Relaxed structures: In6PAs3Sb2

In In6PAs3Sb2, every In atom was replaced by Al or Ga. Each began in the structure of In6PAs3Sb2, and the atoms and the lattice relaxed within its symmetry.

In6PAs3Sb2 (Pmm2), relaxed in PBEsol+D3 (SIESTA):
{"group": "Pmm2", "cell": {"a": 4.385, "b": 4.394, "c": 18.426}, "sites": [["As", "1a", 0, 0, 0.0081], ["As", "1a", 0, 0, 0.317], ["As", "1d", 0.5, 0.5, 0.8475], ["In", "1b", 0, 0.5, 0.2369], ["In", "1b", 0, 0.5, 0.5824], ["In", "1b", 0, 0.5, 0.9283], ["In", "1c", 0.5, 0, 0.0882], ["In", "1c", 0.5, 0, 0.3975], ["In", "1c", 0.5, 0, 0.7674], ["P", "1d", 0.5, 0.5, 0.1625], ["Sb", "1a", 0, 0, 0.6745], ["Sb", "1d", 0.5, 0.5, 0.4898]]}

Al6PAs3Sb2 (Pmm2), relaxed in PBEsol+D3 (SIESTA):
{"group": "Pmm2", "cell": {"a": 4.107, "b": 4.107, "c": 17.304}, "sites": [["Al", "1b", 0, 0.5, 0.2355], ["Al", "1b", 0, 0.5, 0.5822], ["Al", "1b", 0, 0.5, 0.9294], ["Al", "1c", 0.5, 0, 0.0885], ["Al", "1c", 0.5, 0, 0.3952], ["Al", "1c", 0.5, 0, 0.7691], ["As", "1a", 0, 0, 0.0091], ["As", "1a", 0, 0, 0.315], ["As", "1d", 0.5, 0.5, 0.8495], ["P", "1d", 0.5, 0.5, 0.1621], ["Sb", "1a", 0, 0, 0.6757], ["Sb", "1d", 0.5, 0.5, 0.4887]]}

Ga6PAs3Sb2 (Pmm2), relaxed in LDA (VASP):
{"group": "Pmm2", "cell": {"a": 4.055, "b": 4.055, "c": 17.11}, "sites": [["As", "1a", 0, 0, 0.0081], ["As", "1a", 0, 0, 0.3171], ["As", "1d", 0.5, 0.5, 0.8477], ["Ga", "1b", 0, 0.5, 0.2369], ["Ga", "1b", 0, 0.5, 0.5823], ["Ga", "1b", 0, 0.5, 0.9281], ["Ga", "1c", 0.5, 0, 0.0882], ["Ga", "1c", 0.5, 0, 0.3972], ["Ga", "1c", 0.5, 0, 0.7674], ["P", "1d", 0.5, 0.5, 0.1626], ["Sb", "1a", 0, 0, 0.6746], ["Sb", "1d", 0.5, 0.5, 0.49]]}

Ga6PAs3Sb2 (Pmm2), relaxed in PBEsol+D3 (SIESTA):
{"group": "Pmm2", "cell": {"a": 4.092, "b": 4.092, "c": 17.256}, "sites": [["As", "1a", 0, 0, 0.0083], ["As", "1a", 0, 0, 0.3168], ["As", "1d", 0.5, 0.5, 0.8479], ["Ga", "1b", 0, 0.5, 0.2367], ["Ga", "1b", 0, 0.5, 0.5822], ["Ga", "1b", 0, 0.5, 0.9282], ["Ga", "1c", 0.5, 0, 0.0883], ["Ga", "1c", 0.5, 0, 0.3972], ["Ga", "1c", 0.5, 0, 0.7673], ["P", "1d", 0.5, 0.5, 0.1625], ["Sb", "1a", 0, 0, 0.6747], ["Sb", "1d", 0.5, 0.5, 0.4898]]}

Ga6PAs3Sb2 (Pmm2), held on the lattice of In6PAs3Sb2, relaxed in LDA (VASP):
{"group": "Pmm2", "cell": {"a": 4.358, "b": 4.36, "c": 18.338}, "sites": [["As", "1a", 0, 0, 0.0077], ["As", "1a", 0, 0, 0.318], ["As", "1d", 0.5, 0.5, 0.8468], ["Ga", "1b", 0, 0.5, 0.2376], ["Ga", "1b", 0, 0.5, 0.5823], ["Ga", "1b", 0, 0.5, 0.9277], ["Ga", "1c", 0.5, 0, 0.0877], ["Ga", "1c", 0.5, 0, 0.3984], ["Ga", "1c", 0.5, 0, 0.7663], ["P", "1d", 0.5, 0.5, 0.1628], ["Sb", "1a", 0, 0, 0.674], ["Sb", "1d", 0.5, 0.5, 0.4906]]}

Ga6PAs3Sb2 (Pmm2), held on the lattice of In6PAs3Sb2, relaxed in PBEsol+D3 (SIESTA):
{"group": "Pmm2", "cell": {"a": 4.382, "b": 4.396, "c": 18.426}, "sites": [["As", "1a", 0, 0, 0.0078], ["As", "1a", 0, 0, 0.3178], ["As", "1d", 0.5, 0.5, 0.8466], ["Ga", "1b", 0, 0.5, 0.2377], ["Ga", "1b", 0, 0.5, 0.5824], ["Ga", "1b", 0, 0.5, 0.9279], ["Ga", "1c", 0.5, 0, 0.0881], ["Ga", "1c", 0.5, 0, 0.3986], ["Ga", "1c", 0.5, 0, 0.7662], ["P", "1d", 0.5, 0.5, 0.1629], ["Sb", "1a", 0, 0, 0.6736], ["Sb", "1d", 0.5, 0.5, 0.4902]]}
